Relaxed structures: Ta3Nb4N7

The amount of Hf in Ta3Nb4N7 was varied, by putting it in place of one Nb atom (site 4 of 4) in cells of 28 and 14 atoms. In each cell the atoms and the lattice relaxed.

Hf substituting for Nb (site 4 of 4) in Ta3Nb4N7 (Amm2), 12.5% Hf, relaxed in r2SCAN:
28
Lattice="2.8803 2.9529 -0.0004 -2.8803 2.9529 -0.0004 0 -1.4786 17.9278" pbc="T T T"
Nb -1.44 1.475 0.88
Nb 1.44 1.478 0.88
N -0.003 0 1.762
N 0.003 2.953 1.762
Ta -1.44 2.953 3.422
Ta 1.44 2.953 3.423
N 0 1.476 4.257
N 0 4.429 4.256
Nb -1.44 1.476 5.984
Nb 1.44 1.476 5.984
N 0 -0.001 6.853
N 0 2.952 6.853
Ta -1.44 2.952 8.524
Ta 1.44 2.952 8.524
N 0 1.475 9.352
N 0 4.428 9.352
Nb -1.44 1.475 11.086
Nb 1.44 1.475 11.087
N 0 -0.001 11.952
N 0 2.951 11.951
Ta -1.44 2.939 13.626
Ta 1.44 2.964 13.626
N -0.019 1.475 14.461
N 0.019 4.428 14.461
Nb -1.44 1.474 16.218
Hf 1.44 1.474 16.236
N 0 -0.002 17.105
N 0 2.951 17.105

Hf substituting for Nb (site 4 of 4) in Ta3Nb4N7 (Amm2), 12.5% Hf, relaxed in PBEsol:
28
Lattice="2.8637 2.9379 -0.0004 -2.8637 2.9379 -0.0004 0 -1.4715 17.8243" pbc="T T T"
Nb -1.432 1.467 0.873
Nb 1.432 1.471 0.873
N -0.003 0 1.745
N 0.003 2.938 1.745
Ta -1.432 2.937 3.403
Ta 1.432 2.938 3.405
N 0 1.469 4.235
N 0 4.407 4.235
Nb -1.432 1.468 5.949
Nb 1.432 1.468 5.949
N 0 -0.001 6.808
N 0 2.937 6.808
Ta -1.432 2.937 8.475
Ta 1.432 2.937 8.475
N 0 1.468 9.303
N 0 4.406 9.302
Nb -1.432 1.467 11.021
Nb 1.432 1.467 11.021
N 0 -0.002 11.878
N 0 2.936 11.878
Ta -1.432 2.925 13.548
Ta 1.432 2.947 13.548
N -0.02 1.467 14.382
N 0.02 4.405 14.381
Nb -1.432 1.467 16.127
Hf 1.432 1.467 16.143
N 0 -0.002 17.01
N 0 2.936 17.009

Hf substituting for Nb (site 4 of 4) in Ta3Nb4N7 (Amm2), 12.5% Hf, relaxed in r2SCAN+SOC:
28
Lattice="2.8794 2.9523 -0.0002 -2.8794 2.9523 -0.0002 0 -1.4775 17.9247" pbc="T T T"
Nb -1.44 1.474 0.879
Nb 1.44 1.478 0.879
N -0.003 0 1.762
N 0.003 2.952 1.762
Ta -1.44 2.952 3.422
Ta 1.44 2.952 3.423
N 0 1.476 4.256
N 0 4.428 4.256
Nb -1.44 1.476 5.983
Nb 1.44 1.476 5.983
N 0 0 6.852
N 0 2.952 6.852
Ta -1.44 2.951 8.523
Ta 1.44 2.952 8.522
N 0 1.475 9.351
N 0 4.428 9.35
Nb -1.44 1.475 11.084
Nb 1.44 1.475 11.085
N 0 -0.001 11.95
N 0 2.951 11.95
Ta -1.44 2.939 13.624
Ta 1.44 2.964 13.624
N -0.019 1.475 14.46
N 0.019 4.427 14.459
Nb -1.44 1.475 16.215
Hf 1.44 1.475 16.233
N 0 -0.001 17.101
N 0 2.951 17.101

Hf substituting for Nb (site 4 of 4) in Ta3Nb4N7 (Amm2), 12.5% Hf, relaxed in HSE06:
28
Lattice="2.8676 2.9394 0 -2.8676 2.9394 0 0 -1.4696 17.854" pbc="T T T"
Nb -1.434 1.469 0.877
Nb 1.434 1.47 0.877
N -0.004 0 1.752
N 0.004 2.939 1.752
Ta -1.434 2.939 3.409
Ta 1.434 2.939 3.41
N 0 1.47 4.245
N 0 4.409 4.245
Nb -1.434 1.47 5.959
Nb 1.434 1.469 5.959
N 0 0 6.82
N 0 2.939 6.82
Ta -1.434 2.939 8.488
Ta 1.434 2.94 8.488
N 0 1.47 9.317
N 0 4.409 9.317
Nb -1.434 1.47 11.038
Nb 1.434 1.47 11.039
N 0 0 11.896
N 0 2.939 11.896
Ta -1.434 2.927 13.567
Ta 1.434 2.952 13.567
N -0.024 1.47 14.401
N 0.024 4.409 14.401
Nb -1.434 1.47 16.155
Hf 1.434 1.47 16.174
N 0 0 17.043
N 0 2.94 17.043

Hf substituting for Nb (site 4 of 4) in Ta3Nb4N7 (Amm2), 25% Hf, relaxed in r2SCAN:
14
Lattice="-2.8804 0 0 0 2.9632 0 0 -1.4816 -17.9768" pbc="T T T"
Nb -1.44 0 -17.066
N 0 1.482 -16.189
Ta -1.44 1.482 -14.531
N 0 0 -13.699
Nb -1.44 0 -11.974
N 0 1.482 -11.106
Ta -1.44 1.482 -9.437
N 0 0 -8.611
Nb -1.44 0 -6.877
N 0 1.482 -6.012
Ta -1.44 1.482 -4.345
N 0 0 -3.494
Hf -1.44 0 -1.684
N 0 1.482 -0.811

Hf substituting for Nb (site 4 of 4) in Ta3Nb4N7 (Amm2), 25% Hf, relaxed in PBEsol:
14
Lattice="-2.8645 0 0 0 2.9481 0 0 -1.4741 -17.87" pbc="T T T"
Nb -1.432 0 -16.969
N 0 1.474 -16.1
Ta -1.432 1.474 -14.444
N 0 0 -13.615
Nb -1.432 0 -11.903
N 0 1.474 -11.046
Ta -1.432 1.474 -9.379
N 0 0 -8.556
Nb -1.432 0 -6.836
N 0 1.474 -5.982
Ta -1.432 1.474 -4.315
N 0 0 -3.475
Hf -1.432 0 -1.676
N 0 1.474 -0.795

Hf substituting for Nb (site 4 of 4) in Ta3Nb4N7 (Amm2), 25% Hf, relaxed in r2SCAN+SOC:
14
Lattice="-2.8795 0 0 0 2.9618 0 0 -1.4809 -17.9763" pbc="T T T"
Nb -1.44 0 -17.066
N 0 1.481 -16.188
Ta -1.44 1.481 -14.531
N 0 0 -13.699
Nb -1.44 0 -11.973
N 0 1.481 -11.106
Ta -1.44 1.481 -9.437
N 0 0 -8.61
Nb -1.44 0 -6.877
N 0 1.481 -6.012
Ta -1.44 1.481 -4.345
N 0 0 -3.493
Hf -1.44 0 -1.686
N 0 1.481 -0.812

Hf substituting for Nb (site 4 of 4) in Ta3Nb4N7 (Amm2), 25% Hf, relaxed in HSE06:
14
Lattice="-2.8677 0 0 0 2.9527 0 0 -1.4763 -17.9033" pbc="T T T"
Nb -1.434 0 -16.99
N 0 1.476 -16.123
Ta -1.434 1.476 -14.47
N 0 0 -13.637
Nb -1.434 0 -11.925
N 0 1.476 -11.066
Ta -1.434 1.476 -9.402
N 0 0 -8.574
Nb -1.434 0 -6.855
N 0 1.476 -5.996
Ta -1.434 1.476 -4.338
N 0 0 -3.484
Hf -1.434 0 -1.664
N 0 1.476 -0.799
